Relaxed structures: In3GaS6

Biaxial strain was applied to In3GaS6 in the (0001) plane. Positive strain is tensile. The atoms and the rest of the lattice relaxed, so that the only stress is the imposed one.

In3GaS6 (R3), relaxed in r2SCAN (VASP):
{"group": "R3", "cell": {"a": 6.491, "c": 17.452}, "sites": [["Ga", "3a", 0, 0, 0.3513], ["In", "3a", 0, 0, 0.1418], ["In", "3a", 0, 0, 0.6463], ["In", "3a", 0, 0, 0.8558], ["S", "9b", 0.0354, 0.3474, 0.4157], ["S", "9b", 0.0437, 0.6704, 0.9193]]}

In3GaS6 (R3), relaxed in revTPSS (VASP):
{"group": "R3", "cell": {"a": 6.507, "c": 17.437}, "sites": [["Ga", "3a", 0, 0, 0.3512], ["In", "3a", 0, 0, 0.1411], ["In", "3a", 0, 0, 0.6459], ["In", "3a", 0, 0, 0.8559], ["S", "9b", 0.0372, 0.3479, 0.4159], ["S", "9b", 0.0456, 0.6707, 0.9194]]}

In3GaS6 (R3), -3% biaxial strain in the (0001) plane, relaxed in r2SCAN (VASP):
{"group": "R3", "cell": {"a": 6.3, "c": 17.887}, "sites": [["Ga", "3a", 0, 0, 0.3487], ["In", "3a", 0, 0, 0.144], ["In", "3a", 0, 0, 0.6488], ["In", "3a", 0, 0, 0.853], ["S", "9b", 0.0341, 0.345, 0.4156], ["S", "9b", 0.042, 0.6706, 0.9195]]}

In3GaS6 (R3), -3% biaxial strain in the (0001) plane, relaxed in PBEsol (GPAW):
{"group": "R3", "cell": {"a": 6.268, "c": 17.815}, "sites": [["Ga", "3a", 0, 0, 0.3485], ["In", "3a", 0, 0, 0.1431], ["In", "3a", 0, 0, 0.6487], ["In", "3a", 0, 0, 0.8538], ["S", "9b", 0.0369, 0.3478, 0.4161], ["S", "9b", 0.0433, 0.6696, 0.9192]]}

In3GaS6 (R3), -3% biaxial strain in the (0001) plane, relaxed in revTPSS (VASP):
{"group": "R3", "cell": {"a": 6.314, "c": 17.911}, "sites": [["Ga", "3a", 0, 0, 0.3483], ["In", "3a", 0, 0, 0.1436], ["In", "3a", 0, 0, 0.6489], ["In", "3a", 0, 0, 0.8528], ["S", "9b", 0.0357, 0.345, 0.4158], ["S", "9b", 0.0435, 0.6709, 0.9196]]}

In3GaS6 (R3), -1.5% biaxial strain in the (0001) plane, relaxed in r2SCAN (VASP):
{"group": "R3", "cell": {"a": 6.397, "c": 17.661}, "sites": [["Ga", "3a", 0, 0, 0.6501], ["In", "3a", 0, 0, 0.1454], ["In", "3a", 0, 0, 0.3524], ["In", "3a", 0, 0, 0.8573], ["S", "9b", 0.0037, 0.7096, 0.7473], ["S", "9b", 0.013, 0.3684, 0.9176]]}

In3GaS6 (R3), -1.5% biaxial strain in the (0001) plane, relaxed in PBEsol (GPAW):
{"group": "R3", "cell": {"a": 6.365, "c": 17.565}, "sites": [["Ga", "3a", 0, 0, 0.3498], ["In", "3a", 0, 0, 0.1417], ["In", "3a", 0, 0, 0.6473], ["In", "3a", 0, 0, 0.8554], ["S", "9b", 0.0377, 0.3493, 0.4161], ["S", "9b", 0.0445, 0.6695, 0.9191]]}

In3GaS6 (R3), -1.5% biaxial strain in the (0001) plane, relaxed in revTPSS (VASP):
{"group": "R3", "cell": {"a": 6.412, "c": 17.667}, "sites": [["Ga", "3a", 0, 0, 0.6501], ["In", "3a", 0, 0, 0.1454], ["In", "3a", 0, 0, 0.3527], ["In", "3a", 0, 0, 0.8578], ["S", "9b", 0.0041, 0.7114, 0.7472], ["S", "9b", 0.0133, 0.3701, 0.9175]]}

In3GaS6 (R3), +1.5% biaxial strain in the (0001) plane, relaxed in r2SCAN (VASP):
{"group": "R3", "cell": {"a": 6.592, "c": 17.231}, "sites": [["Ga", "3a", 0, 0, 0.6478], ["In", "3a", 0, 0, 0.143], ["In", "3a", 0, 0, 0.3546], ["In", "3a", 0, 0, 0.859], ["S", "9b", 0.0037, 0.7107, 0.7475], ["S", "9b", 0.0147, 0.3688, 0.9176]]}

In3GaS6 (R3), +1.5% biaxial strain in the (0001) plane, relaxed in PBEsol (GPAW):
{"group": "R3", "cell": {"a": 6.559, "c": 17.095}, "sites": [["Ga", "3a", 0, 0, 0.6483], ["In", "3a", 0, 0, 0.1425], ["In", "3a", 0, 0, 0.3548], ["In", "3a", 0, 0, 0.86], ["S", "9b", 0.0031, 0.7121, 0.7476], ["S", "9b", 0.0174, 0.3709, 0.9172]]}

In3GaS6 (R3), +1.5% biaxial strain in the (0001) plane, relaxed in revTPSS (VASP):
{"group": "R3", "cell": {"a": 6.607, "c": 17.207}, "sites": [["Ga", "3a", 0, 0, 0.6478], ["In", "3a", 0, 0, 0.143], ["In", "3a", 0, 0, 0.3551], ["In", "3a", 0, 0, 0.8597], ["S", "9b", 0.004, 0.7125, 0.7473], ["S", "9b", 0.0154, 0.3705, 0.9175]]}

In3GaS6 (R3), +3% biaxial strain in the (0001) plane, relaxed in r2SCAN (VASP):
{"group": "R3", "cell": {"a": 6.69, "c": 17.027}, "sites": [["Ga", "3a", 0, 0, 0.3528], ["In", "3a", 0, 0, 0.1405], ["In", "3a", 0, 0, 0.6447], ["In", "3a", 0, 0, 0.8578], ["S", "9b", 0.0353, 0.3486, 0.4157], ["S", "9b", 0.044, 0.6704, 0.9191]]}

In3GaS6 (R3), +3% biaxial strain in the (0001) plane, relaxed in PBEsol (GPAW):
{"group": "R3", "cell": {"a": 6.656, "c": 16.872}, "sites": [["Ga", "3a", 0, 0, 0.3523], ["In", "3a", 0, 0, 0.1396], ["In", "3a", 0, 0, 0.6445], ["In", "3a", 0, 0, 0.8582], ["S", "9b", 0.0371, 0.351, 0.4161], ["S", "9b", 0.0454, 0.6699, 0.9191]]}

In3GaS6 (R3), +3% biaxial strain in the (0001) plane, relaxed in revTPSS (VASP):
{"group": "R3", "cell": {"a": 6.705, "c": 16.987}, "sites": [["Ga", "3a", 0, 0, 0.647], ["In", "3a", 0, 0, 0.1422], ["In", "3a", 0, 0, 0.3559], ["In", "3a", 0, 0, 0.8602], ["S", "9b", 0.0041, 0.7126, 0.7474], ["S", "9b", 0.016, 0.3702, 0.9175]]}

In3GaS6 (R3), +3% biaxial strain in the (0001) plane, other dimensions held, relaxed in r2SCAN (VASP):
{"group": "R3", "cell": {"a": 6.69, "c": 17.432}, "sites": [["Ga", "3a", 0, 0, 0.3524], ["In", "3a", 0, 0, 0.142], ["In", "3a", 0, 0, 0.6459], ["In", "3a", 0, 0, 0.857], ["S", "9b", 0.0353, 0.349, 0.4153], ["S", "9b", 0.0438, 0.6702, 0.9189]]}

In3GaS6 (R3), +3% biaxial strain in the (0001) plane, other dimensions held, relaxed in PBEsol (GPAW):
{"group": "R3", "cell": {"a": 6.656, "c": 17.32}, "sites": [["Ga", "3a", 0, 0, 0.3514], ["In", "3a", 0, 0, 0.1413], ["In", "3a", 0, 0, 0.646], ["In", "3a", 0, 0, 0.857], ["S", "9b", 0.0372, 0.3513, 0.4158], ["S", "9b", 0.0452, 0.6697, 0.919]]}

In3GaS6 (R3), +3% biaxial strain in the (0001) plane, other dimensions held, relaxed in revTPSS (VASP):
{"group": "R3", "cell": {"a": 6.705, "c": 17.448}, "sites": [["Ga", "3a", 0, 0, 0.6479], ["In", "3a", 0, 0, 0.1434], ["In", "3a", 0, 0, 0.3543], ["In", "3a", 0, 0, 0.8583], ["S", "9b", 0.0038, 0.7122, 0.7475], ["S", "9b", 0.0163, 0.3701, 0.9179]]}
